Computed properties of PbMg2SnSe4 (Cmmm)

This crystal was built from PbSn3Se4 (Cmmm) by replacing 66.7% of the Sn by Mg in an ordered pattern.

How was it computed?
We optimised the atoms and lattice with plane-wave PBEsol in GPAW, keeping the symmetry. For comparison we relaxed it with the machine-learned potential SevenNet-0 and r2SCAN (VASP).

Computing times, on virtual CPUs of a shared AMD EPYC server
Method | k-points | One run
PBEsol (GPAW) | 4×4×6 | 3.2 min on 2 CPUs
r2SCAN (VASP) | 4×4×6 | not given
B1WC (VASP) | 2×2×3 | not given
HSE06 (VASP) | 2×2×3 | not given
SevenNet-0 | n/a | under 1 s on 1 CPU
One run is the wall time to compute the 8-atom cell from scratch, at fixed geometry with those k-points, plus any analysis of its bands, orbitals and charges, which differs between methods.

A machine-learned potential finds that this structure, once disturbed, distorts and gains at least 22 meV per atom.

Where are the atoms?
data_PbMg2SnSe4
_symmetry_space_group_name_H-M 'Cmmm'
_symmetry_Int_Tables_number 65
_cell_length_a 8.194
_cell_length_b 11.562
_cell_length_c 4.099
_cell_angle_alpha 90
_cell_angle_beta 90
_cell_angle_gamma 90
loop_
_atom_site_label
_atom_site_fract_x
_atom_site_fract_y
_atom_site_fract_z
Se1 0.2558 0 0.5
Se2 0 0.2529 0
Sn1 0 0.5 0
Mg1 0.25 0.25 0.5
Pb1 0 0 0

Mg has 6 Se at 2.89 to 2.90 Å; Sn has 6 Se at 2.86 Å; Pb has 6 Se at 2.92 to 2.93 Å.

What does the calculation predict?
Property | PBEsol | SevenNet-0 | r2SCAN
Formation energy (eV/atom) | −0.780 | −0.769 | −0.881
Volume per atom (Å³) | 24.27 | 25.53 | 24.91
Bulk modulus (GPa) | 57 | 57 | n/a
Shear modulus (GPa) | 31 | 26 | n/a
Debye temperature from elasticity (K) | 264 | 241 | n/a

It has no band gap in PBEsol.

What is known of its stability?
At 0 K, PBEsol finds no imaginary vibration at the zone centre, though r2SCAN finds it unstable, with imaginary vibration at the zone centre (down to 27i cm⁻¹).